Relaxed structures: MgZr3Pt2PdIn2

Films of MgZr3Pt2PdIn2 with (010) faces were cut to different thicknesses. Each has the bulk's composition, and bare surfaces. Indices refer to the conventional cell of the ordered crystal (Amm2). On the hexagonal axes of the simpler crystal in which Mg and In aren't told apart, (010) is of the type {10-10}. The in-plane lattice was held at the bulk's, and all atoms relaxed.

MgZr3Pt2PdIn2 (Amm2), relaxed in PBEsol:
{"group": "Amm2", "cell": {"a": 3.51, "b": 13.079, "c": 7.378}, "sites": [["In", "4e", 0.5, 0.1339, 0.3922], ["Mg", "2b", 0.5, 0, 0.0029], ["Pd", "2a", 0, 0, 0.2598], ["Pt", "4e", 0.5, 0.1633, 0.7678], ["Zr", "2a", 0, 0, 0.668], ["Zr", "4d", 0, 0.1988, 0.0541]]}

The (010) surface of MgZr3Pt2PdIn2 (Amm2), 6.5 Å film, relaxed in r2SCAN:
9
Lattice="7.4084 0.0006 0 -0.0003 3.555 0 0 0 18.2022" pbc="T T F"
Zr 3.409 1.778 6.68
In 0.815 0 7.014
Pt 5.415 0 7.15
Mg 3.553 0 9.101
Pd 1.683 1.778 9.101
Zr 6.166 1.778 9.101
Pt 5.415 0 11.052
In 0.815 0 11.188
Zr 3.409 1.778 11.522

The (010) surface of MgZr3Pt2PdIn2 (Amm2), 6.5 Å film, relaxed in PBEsol:
9
Lattice="7.3783 0.0006 0 -0.0003 3.5103 0 0 0 18.2022" pbc="T T F"
Zr 3.388 1.755 6.709
In 0.803 0 7.025
Pt 5.395 0 7.148
Mg 3.559 0 9.101
Pd 1.676 1.755 9.101
Zr 6.149 1.756 9.101
Pt 5.395 0 11.054
In 0.803 0 11.177
Zr 3.388 1.755 11.494

The (010) surface of MgZr3Pt2PdIn2 (Amm2), 13.1 Å film, relaxed in r2SCAN:
18
Lattice="7.4084 0.0006 0 -0.0003 3.555 0 0 0 24.7335" pbc="T T F"
Zr 3.395 1.778 6.715
In 0.756 0 6.917
Pt 5.398 0 7.138
Pd 1.738 1.778 8.953
Zr 6.152 1.778 9.063
Mg 3.619 0 9.215
In 0.851 0 10.779
Pt 5.46 0 11.236
Zr 3.31 1.778 11.779
Zr 7.014 1.778 12.954
Pt 1.756 0 13.497
In 4.555 0 13.954
Mg 7.323 0.001 15.519
Zr 2.448 1.778 15.671
Pd 5.443 1.778 15.78
Pt 1.693 0 17.595
In 4.46 0 17.816
Zr 7.099 1.778 18.018

The (010) surface of MgZr3Pt2PdIn2 (Amm2), 13.1 Å film, relaxed in PBEsol:
18
Lattice="7.3783 0.0006 0 -0.0003 3.5103 0 0 0 24.7335" pbc="T T F"
Zr 3.381 1.755 6.758
In 0.75 0 6.937
Pt 5.378 0 7.161
Pd 1.725 1.755 8.966
Zr 6.142 1.756 9.083
Mg 3.618 0 9.238
In 0.84 0 10.796
Pt 5.441 0 11.251
Zr 3.28 1.755 11.779
Zr 6.969 1.756 12.954
Pt 1.751 0 13.482
In 4.529 0 13.937
Mg 7.308 0.001 15.495
Zr 2.452 1.755 15.651
Pd 5.414 1.756 15.767
Pt 1.689 0 17.572
In 4.439 0 17.796
Zr 7.071 1.756 17.976

The (010) surface of MgZr3Pt2PdIn2 (Amm2), 19.6 Å film, relaxed in r2SCAN:
27
Lattice="7.4084 0.0006 0 -0.0003 3.555 0 0 0 31.2649" pbc="T T F"
Zr 3.392 1.778 6.689
In 0.76 0 6.897
Pt 5.401 0 7.11
Pd 1.739 1.778 8.936
Zr 6.155 1.778 9.046
Mg 3.618 0 9.178
In 0.833 0 10.769
Pt 5.446 0 11.21
Zr 3.298 1.778 11.719
Zr 7.032 1.778 12.985
Pt 1.727 0 13.489
In 4.524 0 13.888
Mg 7.372 0.001 15.632
Zr 2.434 1.778 15.632
Pd 5.491 1.778 15.632
In 4.524 0 17.377
Pt 1.727 0 17.776
Zr 7.032 1.778 18.28
Zr 3.298 1.778 19.546
Pt 5.446 0 20.055
In 0.833 0 20.496
Mg 3.618 0 22.086
Zr 6.155 1.778 22.219
Pd 1.739 1.778 22.329
Pt 5.401 0 24.155
In 0.76 0 24.368
Zr 3.392 1.778 24.576

The (010) surface of MgZr3Pt2PdIn2 (Amm2), 19.6 Å film, relaxed in PBEsol:
27
Lattice="7.3783 0.0006 0 -0.0003 3.5103 0 0 0 31.2649" pbc="T T F"
Zr 3.377 1.755 6.753
In 0.753 0 6.938
Pt 5.38 0 7.152
Pd 1.728 1.755 8.97
Zr 6.145 1.756 9.083
Mg 3.62 0 9.224
In 0.824 0 10.804
Pt 5.429 0 11.244
Zr 3.269 1.755 11.74
Zr 6.988 1.756 13.003
Pt 1.721 0 13.495
In 4.496 0 13.889
Mg 7.36 0.001 15.632
Zr 2.447 1.755 15.632
Pd 5.466 1.756 15.632
In 4.496 0 17.376
Pt 1.721 0 17.77
Zr 6.988 1.756 18.261
Zr 3.269 1.755 19.525
Pt 5.429 0 20.02
In 0.824 0 20.46
Mg 3.62 0 22.041
Zr 6.145 1.756 22.182
Pd 1.728 1.755 22.294
Pt 5.38 0 24.113
In 0.753 0 24.327
Zr 3.377 1.755 24.511
